Relaxed structures: HfCoGe

Biaxial strain was applied to HfCoGe in the (001) plane. Positive strain is tensile. The atoms and the rest of the lattice relaxed, so that the only stress is the imposed one.

HfCoGe (Pnma), relaxed in r2SCAN (VASP):
{"group": "Pnma", "cell": {"a": 6.445, "b": 3.888, "c": 7.125}, "sites": [["Co", "4c", 0.1415, 0.25, 0.43], ["Ge", "4c", 0.2274, 0.75, 0.6048], ["Hf", "4c", 0.0081, 0.25, 0.799]]}

HfCoGe (Pnma), relaxed in PBEsol (VASP):
{"group": "Pnma", "cell": {"a": 6.407, "b": 3.873, "c": 7.101}, "sites": [["Co", "4c", 0.1435, 0.25, 0.4302], ["Ge", "4c", 0.2267, 0.75, 0.6056], ["Hf", "4c", 0.0084, 0.25, 0.8002]]}

HfCoGe (Pnma), -2.4% biaxial strain in the (001) plane, relaxed in r2SCAN (VASP):
{"group": "Pnma", "cell": {"a": 6.29, "b": 3.793, "c": 7.294}, "sites": [["Co", "4c", 0.146, 0.25, 0.4287], ["Ge", "4c", 0.2276, 0.75, 0.6062], ["Hf", "4c", 0.0159, 0.25, 0.8033]]}

HfCoGe (Pnma), -2.4% biaxial strain in the (001) plane, relaxed in PBEsol (VASP):
{"group": "Pnma", "cell": {"a": 6.253, "b": 3.78, "c": 7.276}, "sites": [["Co", "4c", 0.1479, 0.25, 0.4294], ["Ge", "4c", 0.2271, 0.75, 0.6076], ["Hf", "4c", 0.0169, 0.25, 0.805]]}

HfCoGe (Pnma), -1.2% biaxial strain in the (001) plane, relaxed in r2SCAN (VASP):
{"group": "Pnma", "cell": {"a": 6.367, "b": 3.84, "c": 7.207}, "sites": [["Co", "4c", 0.1435, 0.25, 0.4292], ["Ge", "4c", 0.2278, 0.75, 0.6052], ["Hf", "4c", 0.0118, 0.25, 0.8006]]}

HfCoGe (Pnma), -1.2% biaxial strain in the (001) plane, relaxed in PBEsol (VASP):
{"group": "Pnma", "cell": {"a": 6.33, "b": 3.826, "c": 7.186}, "sites": [["Co", "4c", 0.1455, 0.25, 0.4298], ["Ge", "4c", 0.2271, 0.75, 0.6065], ["Hf", "4c", 0.0126, 0.25, 0.8023]]}

HfCoGe (Pnma), +1.2% biaxial strain in the (001) plane, relaxed in r2SCAN (VASP):
{"group": "Pnma", "cell": {"a": 6.522, "b": 3.933, "c": 7.051}, "sites": [["Co", "4c", 0.1396, 0.25, 0.4309], ["Ge", "4c", 0.227, 0.75, 0.6046], ["Hf", "4c", 0.0047, 0.25, 0.7978]]}

HfCoGe (Pnma), +1.2% biaxial strain in the (001) plane, relaxed in PBEsol (VASP):
{"group": "Pnma", "cell": {"a": 6.484, "b": 3.919, "c": 7.02}, "sites": [["Co", "4c", 0.1418, 0.25, 0.4309], ["Ge", "4c", 0.2259, 0.75, 0.605], ["Hf", "4c", 0.0045, 0.25, 0.799]]}

HfCoGe (Pnma), +2.4% biaxial strain in the (001) plane, relaxed in r2SCAN (VASP):
{"group": "Pnma", "cell": {"a": 6.599, "b": 3.98, "c": 6.976}, "sites": [["Co", "4c", 0.1377, 0.25, 0.4318], ["Ge", "4c", 0.2263, 0.75, 0.6042], ["Hf", "4c", 0.001, 0.25, 0.797]]}

HfCoGe (Pnma), +2.4% biaxial strain in the (001) plane, relaxed in PBEsol (VASP):
{"group": "Pnma", "cell": {"a": 6.56, "b": 3.966, "c": 6.941}, "sites": [["Co", "4c", 0.1401, 0.25, 0.4316], ["Ge", "4c", 0.2249, 0.75, 0.6046], ["Hf", "4c", 0.0005, 0.25, 0.7983]]}

HfCoGe (Pnma), +2.4% biaxial strain in the (001) plane, other dimensions held, relaxed in r2SCAN (VASP):
{"group": "Pnma", "cell": {"a": 6.599, "b": 3.98, "c": 7.124}, "sites": [["Co", "4c", 0.1373, 0.25, 0.4307], ["Ge", "4c", 0.2279, 0.75, 0.6035], ["Hf", "4c", 0.004, 0.25, 0.7954]]}

HfCoGe (Pnma), +2.4% biaxial strain in the (001) plane, other dimensions held, relaxed in PBEsol (VASP):
{"group": "Pnma", "cell": {"a": 6.56, "b": 3.966, "c": 7.101}, "sites": [["Co", "4c", 0.1399, 0.25, 0.4307], ["Ge", "4c", 0.2266, 0.75, 0.6041], ["Hf", "4c", 0.0039, 0.25, 0.7968]]}
